Relaxed structures: Ba3Ag3AuIn2

Biaxial strain was applied to Ba3Ag3AuIn2 in the (100) plane. Positive strain is tensile. Indices refer to the conventional cell of the ordered crystal (Cm). The atoms and the rest of the lattice relaxed, so that the only stress is the imposed one.

Ba3Ag3AuIn2 (Cm), -1% biaxial strain in the (100) plane, relaxed in r2SCAN (VASP):
{"group": "Cm", "cell": {"a": 12.326, "b": 4.933, "c": 9.491, "beta": 110.7}, "sites": [["Ag", "2a", 0.1012, 0, 0.4239], ["Ag", "2a", 0.2249, 0.5, 0.0671], ["Ag", "2a", 0.3993, 0.5, 0.5759], ["Au", "2a", 0.2737, 0, 0.9337], ["Ba", "2a", 0.1358, 0.5, 0.6938], ["Ba", "2a", 0.3656, 0, 0.3062], ["Ba", "2a", 0.4984, 0.5, 0.9978], ["In", "2a", 0.1636, 0.5, 0.3316], ["In", "2a", 0.3376, 0, 0.67]]}

Ba3Ag3AuIn2 (Cm), -1% biaxial strain in the (100) plane, relaxed in PBEsol (VASP):
{"group": "Cm", "cell": {"a": 12.069, "b": 4.871, "c": 9.285, "beta": 110.38}, "sites": [["Ag", "2a", 0.0943, 0, 0.4253], ["Ag", "2a", 0.2258, 0.5, 0.067], ["Ag", "2a", 0.4062, 0.5, 0.5747], ["Au", "2a", 0.2728, 0, 0.9337], ["Ba", "2a", 0.1352, 0.5, 0.6944], ["Ba", "2a", 0.3661, 0, 0.3059], ["Ba", "2a", 0.4985, 0.5, 0.9978], ["In", "2a", 0.1662, 0.5, 0.3345], ["In", "2a", 0.3349, 0, 0.6668]]}

Ba3Ag3AuIn2 (Cm), -0.5% biaxial strain in the (100) plane, relaxed in r2SCAN (VASP):
{"group": "Cm", "cell": {"a": 12.263, "b": 4.958, "c": 9.539, "beta": 110.8}, "sites": [["Ag", "2a", 0.1028, 0, 0.4237], ["Ag", "2a", 0.225, 0.5, 0.0668], ["Ag", "2a", 0.3979, 0.5, 0.5762], ["Au", "2a", 0.2735, 0, 0.934], ["Ba", "2a", 0.1363, 0.5, 0.6938], ["Ba", "2a", 0.365, 0, 0.3061], ["Ba", "2a", 0.4985, 0.5, 0.9978], ["In", "2a", 0.1631, 0.5, 0.3308], ["In", "2a", 0.338, 0, 0.6708]]}

Ba3Ag3AuIn2 (Cm), -0.5% biaxial strain in the (100) plane, relaxed in PBEsol (VASP):
{"group": "Cm", "cell": {"a": 11.999, "b": 4.895, "c": 9.332, "beta": 110.47}, "sites": [["Ag", "2a", 0.095, 0, 0.4252], ["Ag", "2a", 0.2258, 0.5, 0.0668], ["Ag", "2a", 0.4056, 0.5, 0.5749], ["Au", "2a", 0.2727, 0, 0.9339], ["Ba", "2a", 0.1361, 0.5, 0.6943], ["Ba", "2a", 0.3652, 0, 0.3059], ["Ba", "2a", 0.4985, 0.5, 0.9977], ["In", "2a", 0.1655, 0.5, 0.3338], ["In", "2a", 0.3355, 0, 0.6676]]}

Ba3Ag3AuIn2 (Cm), +0.5% biaxial strain in the (100) plane, relaxed in r2SCAN (VASP):
{"group": "Cm", "cell": {"a": 12.155, "b": 5.008, "c": 9.635, "beta": 111.0}, "sites": [["Ag", "2a", 0.1056, 0, 0.4234], ["Ag", "2a", 0.2252, 0.5, 0.0665], ["Ag", "2a", 0.3953, 0.5, 0.5767], ["Au", "2a", 0.2732, 0, 0.9344], ["Ba", "2a", 0.1372, 0.5, 0.6941], ["Ba", "2a", 0.3641, 0, 0.3057], ["Ba", "2a", 0.4986, 0.5, 0.9976], ["In", "2a", 0.1628, 0.5, 0.3298], ["In", "2a", 0.3382, 0, 0.6718]]}

Ba3Ag3AuIn2 (Cm), +0.5% biaxial strain in the (100) plane, relaxed in PBEsol (VASP):
{"group": "Cm", "cell": {"a": 11.874, "b": 4.945, "c": 9.426, "beta": 110.62}, "sites": [["Ag", "2a", 0.0961, 0, 0.425], ["Ag", "2a", 0.2259, 0.5, 0.0665], ["Ag", "2a", 0.4046, 0.5, 0.5752], ["Au", "2a", 0.2726, 0, 0.9342], ["Ba", "2a", 0.1373, 0.5, 0.6946], ["Ba", "2a", 0.3639, 0, 0.3055], ["Ba", "2a", 0.4986, 0.5, 0.9975], ["In", "2a", 0.1651, 0.5, 0.3332], ["In", "2a", 0.3359, 0, 0.6683]]}

Ba3Ag3AuIn2 (Cm), +1% biaxial strain in the (100) plane, relaxed in r2SCAN (VASP):
{"group": "Cm", "cell": {"a": 12.107, "b": 5.033, "c": 9.683, "beta": 111.1}, "sites": [["Ag", "2a", 0.1067, 0, 0.423], ["Ag", "2a", 0.2253, 0.5, 0.0664], ["Ag", "2a", 0.3943, 0.5, 0.5771], ["Au", "2a", 0.273, 0, 0.9346], ["Ba", "2a", 0.1375, 0.5, 0.6943], ["Ba", "2a", 0.3637, 0, 0.3054], ["Ba", "2a", 0.4986, 0.5, 0.9975], ["In", "2a", 0.163, 0.5, 0.3295], ["In", "2a", 0.3381, 0, 0.6722]]}

Ba3Ag3AuIn2 (Cm), +1% biaxial strain in the (100) plane, relaxed in PBEsol (VASP):
{"group": "Cm", "cell": {"a": 11.815, "b": 4.969, "c": 9.473, "beta": 110.69}, "sites": [["Ag", "2a", 0.0966, 0, 0.425], ["Ag", "2a", 0.2259, 0.5, 0.0665], ["Ag", "2a", 0.4042, 0.5, 0.5753], ["Au", "2a", 0.2726, 0, 0.9343], ["Ba", "2a", 0.1378, 0.5, 0.6948], ["Ba", "2a", 0.3634, 0, 0.3052], ["Ba", "2a", 0.4986, 0.5, 0.9973], ["In", "2a", 0.1651, 0.5, 0.3331], ["In", "2a", 0.3359, 0, 0.6685]]}

Ba3Ag3AuIn2 (Cm), +1% biaxial strain in the (100) plane, other dimensions held, relaxed in r2SCAN (VASP):
{"group": "Cm", "cell": {"a": 12.219, "b": 5.033, "c": 9.683, "beta": 111.08}, "sites": [["Ag", "2a", 0.109, 0, 0.4225], ["Ag", "2a", 0.2256, 0.5, 0.0663], ["Ag", "2a", 0.3919, 0.5, 0.5776], ["Au", "2a", 0.2728, 0, 0.9347], ["Ba", "2a", 0.1369, 0.5, 0.6941], ["Ba", "2a", 0.3643, 0, 0.3056], ["Ba", "2a", 0.4986, 0.5, 0.9975], ["In", "2a", 0.1628, 0.5, 0.3288], ["In", "2a", 0.3381, 0, 0.6729]]}

Ba3Ag3AuIn2 (Cm), +1% biaxial strain in the (100) plane, other dimensions held, relaxed in PBEsol (VASP):
{"group": "Cm", "cell": {"a": 11.95, "b": 4.969, "c": 9.473, "beta": 110.74}, "sites": [["Ag", "2a", 0.0973, 0, 0.4253], ["Ag", "2a", 0.2261, 0.5, 0.0667], ["Ag", "2a", 0.4034, 0.5, 0.5749], ["Au", "2a", 0.2724, 0, 0.9341], ["Ba", "2a", 0.1375, 0.5, 0.6948], ["Ba", "2a", 0.3638, 0, 0.3053], ["Ba", "2a", 0.4986, 0.5, 0.9973], ["In", "2a", 0.1652, 0.5, 0.3333], ["In", "2a", 0.3358, 0, 0.6683]]}
